Relaxed structures: HfZrTiN3

Films of HfZrTiN3 with (010) faces were cut to different thicknesses. Each has the bulk's composition, and bare surfaces. Indices refer to the conventional cell of the ordered crystal (Imm2). The in-plane lattice was held at the bulk's, and all atoms relaxed.

The (010) surface of HfZrTiN3 (Imm2), 4.5 Å film, relaxed in PBE (Quantum ESPRESSO):
12
Lattice="9.5014 0 0 0 3.1672 0 0 0 15.24" pbc="T T F"
N 4.8 1.584 6.367
Zr 3.148 0 6.513
Hf 6.367 0 6.535
N 7.963 1.584 6.512
N 1.488 1.584 6.555
Ti 9.49 0 6.723
Ti 4.739 1.584 8.517
N 3.212 0 8.728
N 6.239 0 8.685
Hf 1.616 1.584 8.705
Zr 7.898 1.584 8.727
N 0.049 0 8.873

The (010) surface of HfZrTiN3 (Imm2), 6.7 Å film, relaxed in PBE (Quantum ESPRESSO):
18
Lattice="9.5014 0 0 0 3.1672 0 0 0 17.48" pbc="T T F"
N 4.794 1.584 6.419
N 7.938 1.584 6.42
N 1.508 1.584 6.457
Zr 3.152 0 6.598
Hf 6.356 0 6.618
Ti 0.002 0 6.701
N 0.043 0 8.74
N 3.194 0 8.74
N 6.266 0 8.74
Hf 1.577 1.584 8.74
Ti 4.737 1.584 8.74
Zr 7.945 1.584 8.74
Ti 0.002 0 10.779
Zr 3.152 0 10.882
Hf 6.356 0 10.862
N 1.508 1.584 11.023
N 4.794 1.584 11.061
N 7.938 1.584 11.06

The (010) surface of HfZrTiN3 (Imm2), 9.0 Å film, relaxed in PBE (Quantum ESPRESSO):
24
Lattice="9.5014 0 0 0 3.1672 0 0 0 19.72" pbc="T T F"
N 4.797 1.584 6.434
N 1.496 1.584 6.487
N 7.94 1.584 6.483
Zr 3.134 0 6.551
Hf 6.362 0 6.599
Ti 0.008 0 6.724
N 3.199 0 8.657
N 6.263 0 8.681
N 0.05 0 8.785
Hf 1.578 1.584 8.766
Ti 4.724 1.584 8.786
Zr 7.957 1.584 8.808
Zr 3.206 0 10.912
Ti 9.475 0 10.934
N 4.8 1.584 10.935
Hf 6.328 0 10.954
N 1.512 1.584 11.039
N 7.95 1.584 11.063
Ti 4.758 1.584 12.996
Hf 1.611 1.584 13.121
N 3.189 0 13.237
N 6.247 0 13.233
Zr 7.885 1.584 13.169
N 0.046 0 13.286
